Computed properties of LiAuCuIn (F-43m)

This crystal was derived from LiAuAgAl (F-43m; itself made from AuAg2Cd by substitution) by replacing Ag by Cu, then replacing Al by In.

We optimised the atoms and lattice with plane-wave PBEsol in VASP, keeping the symmetry. For comparison we relaxed it with the machine-learned potential PET-OMat-S.

Computing times, on virtual CPUs of a shared server
Method | k-points | One run
PBEsol (VASP) | 11×11×11 | 64 s on 1 CPU
PET-OMat-S | n/a | under 1 s on 1 CPU
One run is the wall time to compute the 4-atom cell from scratch, at fixed geometry with those k-points, plus any analysis of its bands, orbitals and charges, which differs between methods.

The density of states is a broadened average over interpolated bands, and can be 20% or more from the value at the Fermi level itself. The Fermi velocity is from interpolated bands, which at times puts it 10 to 20% too low.

The crystal is cubic (F-43m). Its primitive cell in POSCAR format:
LiAuCuIn
1.0
0 3.1189 3.1189
3.1189 0 3.1189
3.1189 3.1189 0
Li In Cu Au
1 1 1 1
Direct
0.75 0.75 0.75
0.5 0.5 0.5
0.25 0.25 0.25
0 0 0

Property | Method and value
Formation energy (eV/atom) | PBEsol gives −0.293, PET-OMat-S gives −0.294
Volume per atom (Å³) | PBEsol gives 15.17, PET-OMat-S gives 15.94
Bulk modulus (GPa) | PET-OMat-S gives 80
Density of states at E_F (states/eV per atom) | PBEsol gives 0.26
Mean Fermi velocity (10⁵ m/s) | PBEsol gives 12.3

It has no band gap in PBEsol.

At 0 K, PET-OMat-S finds no imaginary vibration in a supercell of 32 atoms.